Relaxed structures: Sc2AgGa2

In Sc2AgGa2, one Sc atom in 12 (next to 4 Ag and 6 Ga) was replaced by Ti or Zr. All runs used one cell of 30 atoms, in which the atoms and the lattice relaxed.

Sc2AgGa2 (C2/m), relaxed in r2SCAN+rVV10:
{"group": "C2/m", "cell": {"a": 10.297, "b": 4.233, "c": 9.736, "beta": 116.64}, "sites": [["Ag", "4i", 0.2194, 0.5, 0.3528], ["Ga", "4i", 0.0354, 0.5, 0.8874], ["Ga", "4i", 0.1321, 0.5, 0.5801], ["Sc", "4i", 0.0059, 0, 0.3271], ["Sc", "4i", 0.1745, 0, 0.0986]]}

Sc2AgGa2 (C2/m), relaxed in HSE06:
{"group": "C2/m", "cell": {"a": 10.361, "b": 4.277, "c": 9.779, "beta": 116.5}, "sites": [["Ag", "4i", 0.2201, 0.5, 0.3527], ["Ga", "4i", 0.0349, 0.5, 0.8862], ["Ga", "4i", 0.1322, 0.5, 0.5818], ["Sc", "4i", 0.007, 0, 0.3274], ["Sc", "4i", 0.1735, 0, 0.0968]]}

Ti substituting for Sc (next to 4 Ag and 6 Ga) in Sc2AgGa2 (C2/m), 1 in 12, relaxed in r2SCAN:
30
Lattice="5.1816 -6.3295 -0.0323 -5.1816 -6.3295 0.0323 4.268 0 -8.6953" pbc="T T T"
Sc 5.638 -8.423 -7.864
Sc 5.638 -4.236 -7.864
Sc 0.451 -6.33 -7.797
Ga 3.373 -10.606 -7.65
Ga 3.407 -6.33 -7.717
Ga 3.373 -2.053 -7.65
Sc 2.934 -8.423 -5.845
Ti -2.238 -6.33 -5.786
Sc 2.934 -4.236 -5.845
Ag -0.146 -8.446 -5.589
Ag 5.037 -6.33 -5.637
Ag -0.146 -4.213 -5.589
Ga 1.17 -10.579 -5.099
Ga 1.17 -2.08 -5.099
Ga 1.122 -6.33 -5.044
Ga 3.16 -10.566 -3.675
Ga 3.16 -2.093 -3.675
Ga 3.155 -6.33 -3.649
Ag 4.436 -8.44 -3.116
Ag -0.744 -6.33 -3.089
Ag 4.436 -4.219 -3.116
Sc 6.537 -6.33 -2.874
Sc 1.351 -8.461 -2.837
Sc 1.351 -4.198 -2.837
Ga 0.826 -10.558 -0.972
Ga 0.827 -6.33 -1.009
Ga 0.826 -2.101 -0.972
Sc 3.786 -6.33 -0.865
Sc -1.401 -8.472 -0.834
Sc -1.401 -4.187 -0.834

Ti substituting for Sc (next to 4 Ag and 6 Ga) in Sc2AgGa2 (C2/m), 1 in 12, relaxed in PBEsol:
30
Lattice="5.1356 -6.313 0.002 -5.1356 -6.313 -0.002 4.1735 0 -8.5432" pbc="T T T"
Sc 5.531 -8.403 -7.727
Sc 0.389 -6.313 -7.691
Sc 5.531 -4.223 -7.727
Ga 3.314 -6.313 -7.568
Ga 3.282 -10.58 -7.498
Ga 3.282 -2.046 -7.498
Sc 2.874 -8.401 -5.737
Ti -2.246 -6.313 -5.707
Sc 2.874 -4.224 -5.737
Ag -0.17 -8.427 -5.514
Ag 4.967 -6.313 -5.529
Ag -0.17 -4.199 -5.514
Ga 1.134 -10.55 -5.03
Ga 1.081 -6.313 -4.976
Ga 1.134 -2.076 -5.03
Ga 3.103 -10.535 -3.584
Ga 3.097 -6.313 -3.565
Ga 3.103 -2.091 -3.584
Ag 4.37 -8.417 -3.044
Ag -0.77 -6.313 -3.044
Ag 4.37 -4.209 -3.044
Sc 1.315 -8.437 -2.795
Sc 6.455 -6.313 -2.806
Sc 1.315 -4.189 -2.795
Ga 0.822 -10.53 -0.972
Ga 0.827 -6.313 -1.006
Ga 0.822 -2.096 -0.972
Sc -1.392 -8.452 -0.819
Sc 3.75 -6.313 -0.816
Sc -1.392 -4.174 -0.819

Ti substituting for Sc (next to 4 Ag and 6 Ga) in Sc2AgGa2 (C2/m), 1 in 12, relaxed in HSE06:
30
Lattice="5.1937 -6.3697 -0.0233 -5.1937 -6.3697 0.0233 4.2628 0 -8.6981" pbc="T T T"
Sc 5.633 -8.47 -7.878
Sc 5.633 -4.27 -7.878
Sc 0.44 -6.37 -7.823
Ga 3.402 -6.37 -7.708
Ga 3.356 -10.683 -7.636
Ga 3.356 -2.057 -7.636
Sc 2.937 -8.475 -5.842
Ti -2.239 -6.37 -5.795
Sc 2.937 -4.265 -5.842
Ag -0.148 -8.507 -5.599
Ag 5.039 -6.37 -5.62
Ag -0.148 -4.232 -5.599
Ga 1.182 -10.655 -5.125
Ga 1.11 -6.37 -5.063
Ga 1.182 -2.085 -5.125
Ga 3.163 -10.635 -3.667
Ga 3.163 -2.105 -3.667
Ga 3.134 -6.37 -3.63
Ag 4.438 -8.487 -3.122
Ag -0.757 -6.37 -3.085
Ag 4.438 -4.252 -3.122
Sc 6.549 -6.37 -2.853
Sc 1.339 -8.522 -2.839
Sc 1.339 -4.217 -2.839
Ga 0.82 -10.624 -0.978
Ga 0.837 -6.37 -1.022
Ga 0.82 -2.115 -0.978
Sc 3.798 -6.37 -0.85
Sc -1.405 -8.535 -0.825
Sc -1.405 -4.204 -0.825

Zr substituting for Sc (next to 4 Ag and 6 Ga) in Sc2AgGa2 (C2/m), 1 in 12, relaxed in r2SCAN:
30
Lattice="5.1841 -6.3552 -0.058 -5.1841 -6.3552 0.058 4.3141 0 -8.7664" pbc="T T T"
Sc 5.704 -8.449 -7.918
Sc 0.522 -6.355 -7.875
Sc 5.704 -4.261 -7.918
Ga 3.46 -10.598 -7.773
Ga 3.454 -6.355 -7.769
Ga 3.46 -2.112 -7.773
Sc 2.951 -8.48 -5.898
Zr -2.221 -6.355 -5.851
Sc 2.951 -4.23 -5.898
Ag 5.034 -6.355 -5.673
Ag -0.108 -8.493 -5.641
Ag -0.108 -4.217 -5.641
Ga 1.144 -10.61 -5.074
Ga 1.116 -6.355 -5.081
Ga 1.144 -2.1 -5.074
Ga 3.192 -10.598 -3.714
Ga 3.156 -6.355 -3.688
Ga 3.192 -2.112 -3.714
Ag 4.437 -8.465 -3.135
Ag -0.737 -6.355 -3.073
Ag 4.437 -4.245 -3.135
Sc 1.352 -8.484 -2.867
Sc 6.551 -6.355 -2.892
Sc 1.352 -4.226 -2.867
Ga 0.847 -10.583 -0.99
Ga 0.847 -6.355 -0.997
Ga 0.847 -2.127 -0.99
Sc 3.803 -6.355 -0.889
Sc -1.385 -8.477 -0.843
Sc -1.385 -4.233 -0.843

Zr substituting for Sc (next to 4 Ag and 6 Ga) in Sc2AgGa2 (C2/m), 1 in 12, relaxed in PBEsol:
30
Lattice="5.1414 -6.3244 -0.0353 -5.1414 -6.3244 0.0353 4.2418 0 -8.6386" pbc="T T T"
Sc 5.623 -8.41 -7.8
Sc 0.481 -6.324 -7.78
Sc 5.623 -4.239 -7.8
Ga 3.392 -10.545 -7.651
Ga 3.392 -2.103 -7.651
Ga 3.385 -6.324 -7.646
Sc 2.897 -8.439 -5.813
Zr -2.228 -6.324 -5.784
Sc 2.897 -4.21 -5.813
Ag -0.129 -8.452 -5.573
Ag 4.976 -6.324 -5.586
Ag -0.129 -4.197 -5.573
Ga 1.112 -10.557 -5.01
Ga 1.083 -6.324 -5.018
Ga 1.112 -2.091 -5.01
Ga 3.15 -10.545 -3.647
Ga 3.115 -6.324 -3.624
Ga 3.15 -2.104 -3.647
Ag 4.384 -8.425 -3.075
Ag 4.384 -4.224 -3.075
Ag -0.751 -6.324 -3.034
Sc 1.333 -8.44 -2.827
Sc 6.487 -6.324 -2.834
Sc 1.333 -4.208 -2.827
Ga 0.846 -10.532 -0.986
Ga 0.846 -6.324 -0.991
Ga 0.846 -2.117 -0.986
Sc 3.769 -6.324 -0.853
Sc -1.376 -8.436 -0.832
Sc -1.376 -4.213 -0.832

Zr substituting for Sc (next to 4 Ag and 6 Ga) in Sc2AgGa2 (C2/m), 1 in 12, relaxed in r2SCAN+rVV10:
30
Lattice="5.1636 -6.3339 -0.0573 -5.1636 -6.3339 0.0573 4.2964 0 -8.7343" pbc="T T T"
Sc 5.682 -8.421 -7.887
Sc 5.682 -4.246 -7.887
Sc 0.521 -6.334 -7.845
Ga 3.447 -10.561 -7.745
Ga 3.44 -6.334 -7.741
Ga 3.447 -2.107 -7.745
Sc 2.937 -8.452 -5.877
Sc 2.937 -4.216 -5.877
Zr -2.215 -6.334 -5.831
Ag 5.013 -6.334 -5.652
Ag -0.109 -8.465 -5.621
Ag -0.109 -4.203 -5.621
Ga 1.137 -10.575 -5.053
Ga 1.108 -6.334 -5.059
Ga 1.137 -2.093 -5.053
Ga 3.18 -10.562 -3.701
Ga 3.146 -6.334 -3.678
Ga 3.18 -2.105 -3.701
Ag 4.419 -8.437 -3.125
Ag -0.735 -6.334 -3.061
Ag 4.419 -4.23 -3.125
Sc 1.348 -8.455 -2.856
Sc 6.525 -6.334 -2.882
Sc 1.348 -4.213 -2.856
Ga 0.845 -10.547 -0.987
Ga 0.845 -6.334 -0.992
Ga 0.845 -2.12 -0.987
Sc 3.787 -6.334 -0.886
Sc -1.38 -8.448 -0.842
Sc -1.38 -4.22 -0.842

Zr substituting for Sc (next to 4 Ag and 6 Ga) in Sc2AgGa2 (C2/m), 1 in 12, relaxed in HSE06:
30
Lattice="5.1955 -6.3974 -0.05 -5.1955 -6.3974 0.05 4.3101 0 -8.771" pbc="T T T"
Sc 5.7 -8.505 -7.932
Sc 0.511 -6.397 -7.9
Sc 5.7 -4.29 -7.932
Ga 3.451 -10.675 -7.763
Ga 3.45 -6.397 -7.763
Ga 3.451 -2.12 -7.763
Sc 2.954 -8.537 -5.898
Zr -2.22 -6.397 -5.852
Sc 2.954 -4.258 -5.898
Ag 5.042 -6.397 -5.665
Ag -0.109 -8.555 -5.649
Ag -0.109 -4.24 -5.649
Ga 1.151 -10.687 -5.098
Ga 1.105 -6.397 -5.098
Ga 1.151 -2.108 -5.098
Ga 3.193 -10.672 -3.705
Ga 3.144 -6.397 -3.674
Ga 3.193 -2.123 -3.705
Ag 4.435 -8.519 -3.14
Ag -0.749 -6.397 -3.072
Ag 4.435 -4.276 -3.14
Sc 1.341 -8.544 -2.871
Sc 6.555 -6.397 -2.883
Sc 1.341 -4.251 -2.871
Ga 0.845 -10.654 -1
Ga 0.853 -6.397 -1.007
Ga 0.845 -2.141 -1
Sc 3.813 -6.397 -0.872
Sc -1.388 -8.54 -0.832
Sc -1.388 -4.255 -0.832
